Computed properties of Mg2ZnCd3SSe5 (P3m1)

Mg2ZnCd3SSe5 was built from Mg2Zn4SSe5 (P3m1; itself made from ZnSe by substitution) by replacing 75% of the Zn by Cd in an ordered pattern.

PBE: plane-wave DFT, gave the structure
HSE06: hybrid DFT, at the PBE geometry
PET-OMAD-S: machine-learned potential, relaxed for itself

Computing times, on virtual CPUs of a shared Intel Xeon (Granite Rapids) server
Method | k-points | One run
PBE | 7×7×1 | 2.5 min on 1 CPU
r2SCAN+rVV10 | 7×7×1 | 54 s on 1 CPU
HSE06 | 4×4×1 | 3.2 min on 2 CPUs
PET-OMAD-S | n/a | 1.1 s on 1 CPU
One run is the wall time to compute the 12-atom cell from scratch, at fixed geometry with those k-points, plus any analysis of its bands, orbitals and charges, which differs between methods.

The formation energy's elemental references include the S8 molecule.

The crystal is trigonal (P3m1). Its primitive cell in POSCAR format:
Mg2ZnCd3SSe5
1.0
-2.1217 3.6749 0
-2.1217 -3.6749 0
0 0 20.8976
Mg S Cd Zn Se
2 1 3 1 5
Direct
0.3333 0.6667 0.6704
0.6667 0.3333 0.8353
0.3333 0.6667 0.1307
0.3333 0.6667 0.0079
0.3333 0.6667 0.3262
0.6667 0.3333 0.5022
0.6667 0.3333 0.1601
0.6667 0.3333 0.2789
0.3333 0.6667 0.4541
0.6667 0.3333 0.6301
0.3333 0.6667 0.7945
0.6667 0.3333 0.9595

Property | Method and value
Band gap (eV) | PBE gives 0.91, HSE06 gives 1.87
Formation energy (eV/atom) | PBE gives −0.832, PET-OMAD-S gives −0.788
Volume per atom (Å³) | PBE gives 27.16, PET-OMAD-S gives 25.93
Bulk modulus (GPa) | PET-OMAD-S gives 51
Harmonic-mean electron mass (m_e) | PBE gives 0.126
Harmonic-mean hole mass (m_e) | PBE gives 0.34

In PBE the gap is direct; the valence edge is mainly Se p.

At 0 K, PET-OMAD-S finds no imaginary vibration in a supercell of 48 atoms. Its PBE energy of mixing from Mg2Zn4SSe5 and Mg2Cd4SSe5 in the P3m1 structure is +19 meV/atom.